Computed properties of TiVSi4 (P2/c)

The starting structure is that of TiSi2 (Fddd), with 1/2 of the Ti replaced by V in one ordered arrangement.

How was it computed?
The geometry is from LDA (GPAW, 550 eV cutoff) under symmetry constraints. Values from the machine-learned potential MACE-MPA-0 follow a separate relaxation.

Computing times, on virtual CPUs of a shared server
Method | k-points | One run
LDA (GPAW) | 5×7×5 | 1.9 min on 4 CPUs
MS2 (GPAW) | 5×7×5 | 4.7 min on 8 CPUs
MACE-MPA-0 | n/a | under 1 s on 1 CPU
One run is the wall time to compute the 12-atom cell from scratch, at fixed geometry with those k-points, plus any analysis of its bands, orbitals and charges, which differs between methods.

The density of states is a broadened average over interpolated bands, and can be 20% or more from the value at the Fermi level itself.

Where are the atoms?
{"space_group": "P2/c (No. 13)", "abc_angstrom": [5.79, 4.629, 5.771], "angles": [90, 92.41, 90], "sites": [["Si", "4g", 0.34, 0.1276, 0.0851], ["Si", "4g", 0.169, 0.3775, 0.4124], ["Ti", "2e", 0, 0.1235, 0.75], ["V", "2f", 0.5, 0.6272, 0.25]]}

What is known of its stability?
At 0 K, MACE-MPA-0 finds no imaginary vibration in a supercell of 24 atoms.

What does the calculation predict?
Formation energy (eV/atom): LDA gives −0.599, MACE-MPA-0 gives −0.513
Volume per atom (Å³): LDA gives 12.88, MACE-MPA-0 gives 13.22
Bulk modulus (GPa): MACE-MPA-0 gives 162
Density of states within 0.4 eV of E_F (states/eV per atom): LDA gives 0.37

It has no band gap in LDA, and the states at the Fermi level are mainly V d and Ti d.